Computed properties of RhPdZnGe (P4mm)

This crystal was built from RhPdZnGa (P4mm) by replacing Ga by Ge.

We optimised the atoms and lattice with plane-wave r2SCAN, keeping the symmetry. For comparison we relaxed it with PBEsol.

Computing times, on virtual CPUs of a shared AMD EPYC server
Method | k-points | One run
r2SCAN | 13×13×7 | 41 s on 1 CPU
PBEsol | 13×13×7 | 32 s on 1 CPU
r2SCAN+D3(BJ)-ATM | 13×13×7 | 29 s on 1 CPU
HSE06 | 11×11×6 | 40 s on 4 CPUs
One run is the wall time to compute the 4-atom cell from scratch, at fixed geometry with those k-points, plus any analysis of its bands, orbitals and charges, which differs between methods.

The plasma energy is the unscreened one, from the bands' slopes on the Fermi surface, which was sampled on a fine grid of its own, and not on the k-mesh. It is not the plasmon's energy, which is shifted by transitions between bands. Among metals that have been measured, Drude fits to optical data mostly come within 10% of such values for simple and noble metals. They are up to about 40% lower for transition metals and their compounds, and lower still for strongly correlated ones. The mean over directions is a root mean square. The product ρλ of resistivity and mean free path follows from the Fermi surface alone, which was sampled on a fine grid of its own, and not on the k-mesh. It assumes one mean free path λ for all electrons, and gives neither ρ nor λ by itself. The smaller it is, the less resistivity a thin film's or wire's surfaces add. As a guide to real films it is rough: among metals that have been measured, fits to resistivity against thickness match it for some, and are larger for most, at times tenfold. The mean over directions is a harmonic one, and can be far from the value in any one direction: here the values in the basal plane and along c differ by a factor of up to 2.0.

The crystal is tetragonal (P4mm). Its primitive cell in fractional coordinates:
a, b, c = 3.113, 3.113, 5.838 Å; α, β, γ = 90°, 90°, 90°
Zn 0.5 0.5 0.7428
Ge 0.5 0.5 0.2271
Rh 0 0 0.0023
Pd 0 0 0.4943

Formation energy (eV/atom): r2SCAN gives −0.415, PBEsol gives −0.451
Volume per atom (Å³): r2SCAN gives 14.14, PBEsol gives 13.93
Drude plasma energy (mean over directions), in eV: r2SCAN gives 4.59, PBEsol gives 4.52
Resistivity times mean free path, ρλ (mean over directions), in 10⁻¹⁶ Ω m²: r2SCAN gives 12.6, PBEsol gives 12.4

It has no band gap in r2SCAN. It has none in HSE06 either.

At 0 K, PBEsol finds it unstable against strain.